Relaxed structures: Ti2MoNi

In Ti2MoNi, a fraction x of the Ti atoms was replaced by Al. Every composition used one cell of 12 atoms with 6 of these sites, and the atoms and the lattice relaxed.

Ti2MoNi (Cmmm), relaxed in r2SCAN (our DFT code):
{"group": "Cmmm", "cell": {"a": 4.396, "b": 4.4, "c": 6.032}, "sites": [["Mo", "2b", 0, 0.5, 0], ["Ni", "2c", 0, 0.5, 0.5], ["Ti", "4k", 0, 0, 0.2522]]}

Ti2MoNi (Cmmm), relaxed in PBEsol (our DFT code):
{"group": "Cmmm", "cell": {"a": 4.368, "b": 4.371, "c": 5.973}, "sites": [["Mo", "2b", 0, 0.5, 0], ["Ni", "2c", 0, 0.5, 0.5], ["Ti", "4k", 0, 0, 0.2522]]}

Ti2MoNi (Cmmm), relaxed in AM05 (VASP):
{"group": "Cmmm", "cell": {"a": 4.363, "b": 4.366, "c": 5.966}, "sites": [["Mo", "2b", 0, 0.5, 0], ["Ni", "2c", 0, 0.5, 0.5], ["Ti", "4k", 0, 0, 0.2522]]}

Ti2MoNi (Cmmm), relaxed in SG4 (VASP):
{"group": "Cmmm", "cell": {"a": 4.371, "b": 4.374, "c": 5.981}, "sites": [["Mo", "2b", 0, 0.5, 0], ["Ni", "2c", 0, 0.5, 0.5], ["Ti", "4k", 0, 0, 0.2524]]}

Ti2MoNi (Cmmm), relaxed in HSE06 (our DFT code):
{"group": "Cmmm", "cell": {"a": 4.391, "b": 4.393, "c": 6.038}, "sites": [["Mo", "2b", 0, 0.5, 0], ["Ni", "2c", 0, 0.5, 0.5], ["Ti", "4k", 0, 0, 0.2491]]}

Ti2MoNi (started in Cmmm), relaxed in HISS (our DFT code):
{"group": "P4/mmm", "cell": {"a": 3.097, "c": 6.039}, "sites": [["Mo", "1c", 0.5, 0.5, 0], ["Ni", "1d", 0.5, 0.5, 0.5], ["Ti", "2g", 0, 0, 0.2488]]}

Ti2MoNi (Cmmm), relaxed in LDA (CP2K):
{"group": "Cmmm", "cell": {"a": 4.324, "b": 4.328, "c": 5.893}, "sites": [["Mo", "2b", 0, 0.5, 0], ["Ni", "2c", 0, 0.5, 0.5], ["Ti", "4k", 0, 0, 0.2535]]}

Ti5AlMo3Ni3 (Cmm2), relaxed in PBEsol (our DFT code):
{"group": "Cmm2", "cell": {"a": 4.332, "b": 13.012, "c": 6.007}, "sites": [["Al", "2a", 0, 0, 0.2686], ["Mo", "2b", 0, 0.5, 0.9951], ["Mo", "4e", 0, 0.1666, 0.0013], ["Ni", "2b", 0, 0.5, 0.5033], ["Ni", "4e", 0, 0.1682, 0.4992], ["Ti", "2a", 0, 0, 0.739], ["Ti", "4e", 0, 0.3336, 0.7456], ["Ti", "4e", 0, 0.3381, 0.2508]]}

Ti5AlMo3Ni3 (Cmm2), relaxed in SG4 (VASP):
{"group": "Cmm2", "cell": {"a": 4.334, "b": 13.023, "c": 6.016}, "sites": [["Al", "2a", 0, 0, 0.2683], ["Mo", "2b", 0, 0.5, 0.9953], ["Mo", "4e", 0, 0.1666, 0.0014], ["Ni", "2b", 0, 0.5, 0.5032], ["Ni", "4e", 0, 0.1681, 0.4992], ["Ti", "2a", 0, 0, 0.7387], ["Ti", "4e", 0, 0.3336, 0.7456], ["Ti", "4e", 0, 0.338, 0.2511]]}

Ti5AlMo3Ni3 (Cmm2), relaxed in HISS (our DFT code):
{"group": "Cmm2", "cell": {"a": 4.321, "b": 13.111, "c": 6.056}, "sites": [["Al", "2a", 0, 0, 0.2634], ["Mo", "2b", 0, 0.5, 0.9935], ["Mo", "4e", 0, 0.1671, 0.0029], ["Ni", "2b", 0, 0.5, 0.501], ["Ni", "4e", 0, 0.1687, 0.5003], ["Ti", "2a", 0, 0, 0.7374], ["Ti", "4e", 0, 0.3342, 0.7499], ["Ti", "4e", 0, 0.3387, 0.2492]]}

TiAlMoNi (Cmm2), relaxed in PBEsol (our DFT code):
{"group": "Cmm2", "cell": {"a": 4.264, "b": 12.748, "c": 6.097}, "sites": [["Al", "2a", 0, 0, 0.7289], ["Al", "4e", 0, 0.3385, 0.2734], ["Mo", "2b", 0, 0.5, 0.9963], ["Mo", "4e", 0, 0.1719, 0.0031], ["Ni", "2b", 0, 0.5, 0.4981], ["Ni", "4e", 0, 0.1712, 0.4995], ["Ti", "2a", 0, 0, 0.2548], ["Ti", "4e", 0, 0.3381, 0.7349]]}

TiAlMoNi (Cmm2), relaxed in AM05 (VASP):
{"group": "Cmm2", "cell": {"a": 4.26, "b": 12.732, "c": 6.096}, "sites": [["Al", "2a", 0, 0, 0.7288], ["Al", "4e", 0, 0.3382, 0.2734], ["Mo", "2b", 0, 0.5, 0.9965], ["Mo", "4e", 0, 0.1717, 0.0029], ["Ni", "2b", 0, 0.5, 0.498], ["Ni", "4e", 0, 0.1709, 0.4996], ["Ti", "2a", 0, 0, 0.2549], ["Ti", "4e", 0, 0.3381, 0.735]]}

TiAlMoNi (Cmm2), relaxed in SG4 (VASP):
{"group": "Cmm2", "cell": {"a": 4.266, "b": 12.754, "c": 6.106}, "sites": [["Al", "2a", 0, 0, 0.7294], ["Al", "4e", 0, 0.3386, 0.2732], ["Mo", "2b", 0, 0.5, 0.9965], ["Mo", "4e", 0, 0.1719, 0.0033], ["Ni", "2b", 0, 0.5, 0.4983], ["Ni", "4e", 0, 0.1711, 0.4991], ["Ti", "2a", 0, 0, 0.2554], ["Ti", "4e", 0, 0.338, 0.7346]]}

TiAlMoNi (Cmm2), relaxed in HSE06 (our DFT code):
{"group": "Cmm2", "cell": {"a": 4.279, "b": 12.8, "c": 6.12}, "sites": [["Al", "2a", 0, 0, 0.7336], ["Al", "4e", 0, 0.3411, 0.2734], ["Mo", "2b", 0, 0.5, 0.9958], ["Mo", "4e", 0, 0.1741, 0.0045], ["Ni", "2b", 0, 0.5, 0.5002], ["Ni", "4e", 0, 0.1716, 0.4971], ["Ti", "2a", 0, 0, 0.2512], ["Ti", "4e", 0, 0.3379, 0.7346]]}

TiAlMoNi (Cmm2), relaxed in HISS (our DFT code):
{"group": "Cmm2", "cell": {"a": 4.263, "b": 12.752, "c": 6.12}, "sites": [["Al", "2a", 0, 0, 0.7331], ["Al", "4e", 0, 0.3417, 0.2749], ["Mo", "2b", 0, 0.5, 0.9961], ["Mo", "4e", 0, 0.1745, 0.0043], ["Ni", "2b", 0, 0.5, 0.5005], ["Ni", "4e", 0, 0.1714, 0.4967], ["Ti", "2a", 0, 0, 0.2505], ["Ti", "4e", 0, 0.3377, 0.734]]}

TiAlMoNi (Cmm2), relaxed in LDA (CP2K):
{"group": "Cmm2", "cell": {"a": 4.217, "b": 12.609, "c": 6.025}, "sites": [["Al", "2a", 0, 0, 0.7272], ["Al", "4e", 0, 0.3384, 0.2748], ["Mo", "2b", 0, 0.5, 0.9965], ["Mo", "4e", 0, 0.1718, 0.0034], ["Ni", "2b", 0, 0.5, 0.4975], ["Ni", "4e", 0, 0.1715, 0.4995], ["Ti", "2a", 0, 0, 0.2559], ["Ti", "4e", 0, 0.3387, 0.7337]]}

TiAl5Mo3Ni3 (Cmm2), relaxed in PBEsol (our DFT code):
{"group": "Cmm2", "cell": {"a": 3.968, "b": 11.826, "c": 6.904}, "sites": [["Al", "2b", 0, 0.5, 0.2783], ["Al", "4e", 0, 0.1659, 0.7127], ["Al", "4e", 0, 0.1666, 0.2855], ["Mo", "2a", 0, 0, 0.0046], ["Mo", "4e", 0, 0.3273, 0.0019], ["Ni", "2a", 0, 0, 0.4927], ["Ni", "4e", 0, 0.3352, 0.4961], ["Ti", "2b", 0, 0.5, 0.7319]]}

TiAl5Mo3Ni3 (Cmm2), relaxed in SG4 (VASP):
{"group": "Cmm2", "cell": {"a": 3.97, "b": 11.831, "c": 6.909}, "sites": [["Al", "2b", 0, 0.5, 0.2782], ["Al", "4e", 0, 0.1659, 0.713], ["Al", "4e", 0, 0.1666, 0.2853], ["Mo", "2a", 0, 0, 0.0046], ["Mo", "4e", 0, 0.3275, 0.0019], ["Ni", "2a", 0, 0, 0.4927], ["Ni", "4e", 0, 0.3351, 0.4962], ["Ti", "2b", 0, 0.5, 0.7317]]}

TiAl5Mo3Ni3 (Cmm2), relaxed in HISS (our DFT code):
{"group": "Cmm2", "cell": {"a": 3.945, "b": 11.753, "c": 6.957}, "sites": [["Al", "2b", 0, 0.5, 0.2795], ["Al", "4e", 0, 0.1663, 0.2878], ["Al", "4e", 0, 0.1671, 0.712], ["Mo", "2a", 0, 0, 0.0035], ["Mo", "4e", 0, 0.3277, 0.004], ["Ni", "2a", 0, 0, 0.4933], ["Ni", "4e", 0, 0.3356, 0.4932], ["Ti", "2b", 0, 0.5, 0.7298]]}

Al2MoNi (Cmmm), relaxed in r2SCAN (our DFT code):
{"group": "Cmmm", "cell": {"a": 3.915, "b": 3.918, "c": 6.993}, "sites": [["Al", "4k", 0, 0, 0.2862], ["Mo", "2b", 0, 0.5, 0], ["Ni", "2c", 0, 0.5, 0.5]]}

Al2MoNi (Cmmm), relaxed in PBEsol (our DFT code):
{"group": "Cmmm", "cell": {"a": 3.909, "b": 3.911, "c": 6.96}, "sites": [["Al", "4k", 0, 0, 0.2846], ["Mo", "2b", 0, 0.5, 0], ["Ni", "2c", 0, 0.5, 0.5]]}

Al2MoNi (Cmmm), relaxed in SG4 (VASP):
{"group": "Cmmm", "cell": {"a": 3.91, "b": 3.913, "c": 6.967}, "sites": [["Al", "4k", 0, 0, 0.2844], ["Mo", "2b", 0, 0.5, 0], ["Ni", "2c", 0, 0.5, 0.5]]}

Al2MoNi (Cmmm), relaxed in HSE06 (our DFT code):
{"group": "Cmmm", "cell": {"a": 3.888, "b": 3.902, "c": 7.034}, "sites": [["Al", "4k", 0, 0, 0.2848], ["Mo", "2b", 0, 0.5, 0], ["Ni", "2c", 0, 0.5, 0.5]]}

Al2MoNi (Cmmm), relaxed in HISS (our DFT code):
{"group": "Cmmm", "cell": {"a": 3.881, "b": 3.893, "c": 6.994}, "sites": [["Al", "4k", 0, 0, 0.2856], ["Mo", "2b", 0, 0.5, 0], ["Ni", "2c", 0, 0.5, 0.5]]}
